Relaxed structures: YSc2RhAl3Si2

One point defect at a time was put into YSc2RhAl3Si2: Y-on-Al antisite (site 2 of 2); Si vacancy. The perfect cell has 36 atoms. Its lattice was held, and the atoms relaxed.

A neutral Y-on-Al antisite (site 2 of 2) in YSc2RhAl3Si2 (Amm2), 36-atom cell, relaxed in r2SCAN:
36
Lattice="-4.1255 0 -6.6374 -4.1255 0 6.6374 0 11.656 0" pbc="T T T"
Sc -4.074 3.463 -5.858
Sc -4.126 8.256 -5.779
Rh -4.094 11.563 -3.707
Y -4.115 5.857 -3.327
Sc -4.049 2.474 -2.47
Sc -4.103 9.179 -2.446
Al -6.188 11.519 -2.213
Al -2.063 11.641 -2.244
Al -6.188 4.464 -1.315
Al -2.063 4.487 -1.337
Al -6.188 7.225 -1.293
Al -2.063 7.232 -1.311
Si -6.188 2.004 -0.587
Si -2.063 2.062 -0.63
Si -6.188 9.618 -0.507
Si -2.063 9.651 -0.503
Rh -4.122 5.862 -0.449
Y -8.207 11.619 -0.027
Y -4.169 11.619 -0.027
Sc -4.177 3.463 0.779
Sc -4.125 8.256 0.858
Al -6.188 5.838 1.042
Al -2.063 5.868 1.046
Al -6.188 1.391 2.006
Y -2.063 1.381 2.033
Al -6.188 10.223 2.037
Al -2.063 10.158 2.037
Si -6.188 3.873 2.749
Si -2.063 3.968 2.794
Si -6.188 7.806 2.776
Si -2.063 7.82 2.806
Rh -4.157 11.563 2.931
Y -4.136 5.857 3.311
Sc -4.202 2.474 4.168
Sc -4.148 9.179 4.192
Rh -4.129 5.862 6.188

A neutral Y-on-Al antisite (site 2 of 2) in YSc2RhAl3Si2 (Amm2), 36-atom cell, relaxed in PBEsol:
36
Lattice="-4.0852 0 -6.6046 -4.0852 0 6.6046 0 11.6045 0" pbc="T T T"
Sc -4.05 3.444 -5.825
Sc -4.09 8.218 -5.753
Rh -4.059 11.51 -3.692
Y -4.076 5.83 -3.311
Sc -4.023 2.467 -2.457
Sc -4.066 9.138 -2.434
Al -6.128 11.477 -2.19
Al -2.043 11.602 -2.223
Al -6.128 4.439 -1.312
Al -2.043 4.462 -1.337
Al -6.128 7.194 -1.292
Al -2.043 7.203 -1.308
Si -6.128 1.992 -0.577
Si -2.043 2.054 -0.623
Rh -4.083 5.834 -0.451
Si -6.128 9.576 -0.505
Si -2.043 9.61 -0.505
Y -8.133 11.572 -0.022
Y -4.122 11.572 -0.022
Sc -4.12 3.444 0.779
Sc -4.08 8.218 0.851
Al -6.128 5.812 1.045
Al -2.043 5.844 1.048
Al -6.128 1.389 1.993
Y -2.043 1.371 2.025
Al -2.043 10.112 2.026
Al -6.128 10.179 2.018
Si -6.128 3.851 2.735
Si -2.043 3.946 2.774
Si -6.128 7.773 2.76
Si -2.043 7.781 2.79
Rh -4.112 11.51 2.913
Y -4.095 5.83 3.294
Sc -4.148 2.467 4.147
Sc -4.104 9.138 4.171
Rh -4.088 5.834 6.154

A neutral Si vacancy in YSc2RhAl3Si2 (Amm2), 36-atom cell, relaxed in r2SCAN:
35
Lattice="-4.1255 0 -6.6374 -4.1255 0 6.6374 0 11.656 0" pbc="T T T"
Sc -4.127 3.394 -5.816
Sc -4.094 8.272 -5.799
Rh -4.125 11.651 -3.751
Y -4.147 5.853 -3.343
Sc -4.129 2.438 -2.5
Sc -4.098 9.224 -2.445
Al -6.188 11.636 -2.273
Al -2.063 11.639 -2.269
Al -6.188 4.449 -1.313
Al -2.063 4.442 -1.315
Al -6.188 7.234 -1.277
Al -2.063 7.214 -1.292
Si -6.188 1.999 -0.542
Si -2.063 1.997 -0.544
Si -6.188 9.645 -0.532
Si -2.063 9.646 -0.498
Rh -4.124 5.825 -0.445
Y -4.126 11.655 -0.001
Sc -4.124 3.394 0.821
Sc -4.157 8.272 0.839
Al -2.063 5.803 1.029
Al -6.188 5.857 1.039
Al -6.188 1.396 2.028
Al -2.063 1.367 2.014
Al -2.063 10.214 2.048
Al -6.188 10.276 2.035
Si -6.188 3.849 2.78
Si -2.063 3.832 2.761
Si -6.188 7.833 2.797
Rh -4.126 11.651 2.886
Y -4.104 5.853 3.294
Sc -4.122 2.438 4.137
Sc -4.152 9.224 4.192
Rh -4.127 5.825 6.193
Y -4.125 11.655 6.636

A neutral Si vacancy in YSc2RhAl3Si2 (Amm2), 36-atom cell, relaxed in PBEsol:
35
Lattice="-4.0852 0 -6.6046 -4.0852 0 6.6046 0 11.6045 0" pbc="T T T"
Y -4.085 0 -6.602
Sc -4.085 3.381 -5.788
Sc -4.059 8.236 -5.769
Rh -4.086 11.592 -3.736
Y -4.102 5.823 -3.325
Sc -4.088 2.426 -2.488
Sc -4.06 9.182 -2.43
Al -6.128 11.587 -2.248
Al -2.043 11.588 -2.246
Al -6.128 4.422 -1.311
Al -2.043 4.421 -1.309
Al -6.128 7.207 -1.293
Al -2.043 7.189 -1.293
Si -6.128 1.989 -0.54
Si -2.043 1.988 -0.542
Si -6.128 9.605 -0.527
Si -2.043 9.608 -0.498
Rh -4.085 5.807 -0.447
Y -4.085 0 0.002
Sc -4.085 3.381 0.817
Sc -4.111 8.236 0.835
Al -6.128 5.828 1.041
Al -2.043 5.8 1.041
Al -6.128 1.391 2.014
Al -2.043 1.364 2.001
Al -2.043 10.148 2.044
Al -6.128 10.224 2.019
Si -2.043 3.816 2.745
Si -6.128 3.833 2.764
Si -6.128 7.796 2.78
Rh -4.084 11.592 2.868
Y -4.068 5.823 3.28
Sc -4.082 2.426 4.117
Sc -4.11 9.182 4.175
Rh -4.085 5.807 6.157
